Relaxed structures: SrBaHf2O6

In SrBaHf2O6, every Hf atom was replaced by Ti or Zr. Each began in the structure of SrBaHf2O6, and the atoms and the lattice relaxed within its symmetry.

SrBaHf2O6 (P4/mmm), unstable to distortion according to a learned potential, relaxed in PBEsol (Quantum ESPRESSO):
{"group": "P4/mmm", "cell": {"a": 4.133, "c": 8.266}, "sites": [["Ba", "1b", 0, 0, 0.5], ["Hf", "2h", 0.5, 0.5, 0.2468], ["O", "1c", 0.5, 0.5, 0], ["O", "1d", 0.5, 0.5, 0.5], ["O", "4i", 0, 0.5, 0.2436], ["Sr", "1a", 0, 0, 0]]}

SrBaTi2O6 (P4/mmm), held on the lattice of SrBaHf2O6, relaxed in PBEsol (Quantum ESPRESSO):
{"group": "P4/mmm", "cell": {"a": 4.133, "c": 8.266}, "sites": [["Ba", "1b", 0, 0, 0.5], ["O", "1c", 0.5, 0.5, 0], ["O", "1d", 0.5, 0.5, 0.5], ["O", "4i", 0, 0.5, 0.241], ["Sr", "1a", 0, 0, 0], ["Ti", "2h", 0.5, 0.5, 0.243]]}
